Relaxed structures: TiRuNi2Si5

In TiRuNi2Si5, every Ni atom was replaced by Co, Pd, Ir or Pt. Each began in the structure of TiRuNi2Si5, and the atoms and the lattice relaxed within its symmetry.

TiRuNi2Si5 (P3m1), unstable to distortion according to a learned potential, relaxed in PBEsol (GPAW):
{"group": "P3m1", "cell": {"a": 3.823, "c": 9.967}, "sites": [["Ni", "1a", 0, 0, 0.0022], ["Ni", "1b", "1/3", "2/3", 0.3331], ["Ru", "1c", "2/3", "1/3", 0.6653], ["Si", "1a", 0, 0, 0.7683], ["Si", "1b", "1/3", "2/3", 0.0849], ["Si", "1b", "1/3", "2/3", 0.5664], ["Si", "1c", "2/3", "1/3", 0.4153], ["Si", "1c", "2/3", "1/3", 0.9148], ["Ti", "1a", 0, 0, 0.2497]]}

TiRuCo2Si5 (P3m1), unstable to distortion according to a learned potential, relaxed in PBEsol (GPAW):
{"group": "P3m1", "cell": {"a": 3.901, "c": 9.426}, "sites": [["Co", "1a", 0, 0, 0.9963], ["Co", "1b", "1/3", "2/3", 0.3303], ["Ru", "1c", "2/3", "1/3", 0.6813], ["Si", "1a", 0, 0, 0.7502], ["Si", "1b", "1/3", "2/3", 0.0801], ["Si", "1b", "1/3", "2/3", 0.5655], ["Si", "1c", "2/3", "1/3", 0.4104], ["Si", "1c", "2/3", "1/3", 0.942], ["Ti", "1a", 0, 0, 0.244]]}

TiRuPd2Si5 (P3m1), relaxed in PBEsol (GPAW):
{"group": "P3m1", "cell": {"a": 3.988, "c": 10.266}, "sites": [["Pd", "1a", 0, 0, 0.9981], ["Pd", "1b", "1/3", "2/3", 0.3401], ["Ru", "1c", "2/3", "1/3", 0.6637], ["Si", "1a", 0, 0, 0.7498], ["Si", "1b", "1/3", "2/3", 0.0884], ["Si", "1b", "1/3", "2/3", 0.5829], ["Si", "1c", "2/3", "1/3", 0.4252], ["Si", "1c", "2/3", "1/3", 0.9002], ["Ti", "1a", 0, 0, 0.2515]]}

TiRuIr2Si5 (P3m1), unstable to distortion according to a learned potential, relaxed in PBEsol (GPAW):
{"group": "P3m1", "cell": {"a": 4.068, "c": 9.717}, "sites": [["Ir", "1a", 0, 0, 0.9913], ["Ir", "1b", "1/3", "2/3", 0.3396], ["Ru", "1c", "2/3", "1/3", 0.6764], ["Si", "1a", 0, 0, 0.7311], ["Si", "1b", "1/3", "2/3", 0.0822], ["Si", "1b", "1/3", "2/3", 0.5864], ["Si", "1c", "2/3", "1/3", 0.4196], ["Si", "1c", "2/3", "1/3", 0.9253], ["Ti", "1a", 0, 0, 0.248]]}

TiRuPt2Si5 (P3m1), relaxed in PBEsol (GPAW):
{"group": "P3m1", "cell": {"a": 4.002, "c": 10.276}, "sites": [["Pt", "1a", 0, 0, 0.9992], ["Pt", "1b", "1/3", "2/3", 0.34], ["Ru", "1c", "2/3", "1/3", 0.6639], ["Si", "1a", 0, 0, 0.7484], ["Si", "1b", "1/3", "2/3", 0.0883], ["Si", "1b", "1/3", "2/3", 0.5834], ["Si", "1c", "2/3", "1/3", 0.4259], ["Si", "1c", "2/3", "1/3", 0.8997], ["Ti", "1a", 0, 0, 0.2512]]}

TiRuIr2Si5 (P3m1), held on the lattice of TiRuNi2Si5, relaxed in r2SCAN (VASP):
{"group": "P3m1", "cell": {"a": 3.825, "c": 9.979}, "sites": [["Ir", "1a", 0, 0, 0.9947], ["Ir", "1b", "1/3", "2/3", 0.339], ["Ru", "1c", "2/3", "1/3", 0.6677], ["Si", "1a", 0, 0, 0.7555], ["Si", "1b", "1/3", "2/3", 0.0876], ["Si", "1b", "1/3", "2/3", 0.5759], ["Si", "1c", "2/3", "1/3", 0.4317], ["Si", "1c", "2/3", "1/3", 0.9041], ["Ti", "1a", 0, 0, 0.2438]]}

TiRuIr2Si5 (P3m1), held on the lattice of TiRuNi2Si5, relaxed in PBEsol (GPAW):
{"group": "P3m1", "cell": {"a": 3.824, "c": 9.966}, "sites": [["Ir", "1a", 0, 0, 0.9952], ["Ir", "1b", "1/3", "2/3", 0.3386], ["Ru", "1c", "2/3", "1/3", 0.6673], ["Si", "1a", 0, 0, 0.7551], ["Si", "1b", "1/3", "2/3", 0.0889], ["Si", "1b", "1/3", "2/3", 0.5759], ["Si", "1c", "2/3", "1/3", 0.4304], ["Si", "1c", "2/3", "1/3", 0.9046], ["Ti", "1a", 0, 0, 0.244]]}
